Crystal record: Ti3MoZn2 (Cmmm)

This crystal was modelled from Ti3MoGa2 (Cmmm) by replacing Ga by Zn.

Method
The DFT code relaxed the cell in r2SCAN, with the DFT code's soft PAW datasets, plane waves to 500 eV, Gaussian smearing of 0.1 eV. A copy was also relaxed with PBEsol and the machine-learned potential SevenNet-l3i5.

Computing times, on virtual CPUs of a shared AMD EPYC server
Method | k-points | One run
r2SCAN | 9×9×11 | 2.1 min on 1 CPU
PBEsol | 9×9×11 | 50 s on 1 CPU
r2SCAN+SOC | 9×9×11 | 86 s on 2 CPUs
SevenNet-l3i5 | n/a | under 1 s on 1 CPU
One run is the wall time to compute the 6-atom cell from scratch, at fixed geometry with those k-points, plus any analysis of its bands, orbitals and charges, which differs between methods.

The density of states is a broadened average over interpolated bands, and can be 20% or more from the value at the Fermi level itself.

Structure
The crystal is orthorhombic, Cmmm (No. 65), with a = 4.404 Å, b = 13.054 Å, c = 3.231 Å. Its sites are Ti 2a (0, 0, 0), 4i (0, 0.3389, 0); Zn 4j (0, 0.1665, 1/2); Mo 2c (0, 1/2, 1/2).

Stability
At 0 K, PBEsol finds no imaginary vibration at the zone centre, though SevenNet-l3i5 finds it unstable against strain.

Properties
Formation energy (eV/atom): r2SCAN gives −0.226, PBEsol gives −0.216, SevenNet-l3i5 gives −0.212
Volume per atom (Å³): r2SCAN gives 15.48, PBEsol gives 15.10, SevenNet-l3i5 gives 15.76
Bulk modulus (GPa): r2SCAN gives 135, PBEsol gives 139
Density of states at E_F (states/eV per atom): r2SCAN gives 0.91, PBEsol gives 0.91
Shear modulus (GPa): r2SCAN gives 49, PBEsol gives 45
Debye temperature from elasticity (K): r2SCAN gives 365, PBEsol gives 351
Highest phonon at Γ (cm⁻¹): PBEsol gives 277, SevenNet-l3i5 gives 231

It has no band gap in r2SCAN, and the states at the Fermi level are mainly Ti d.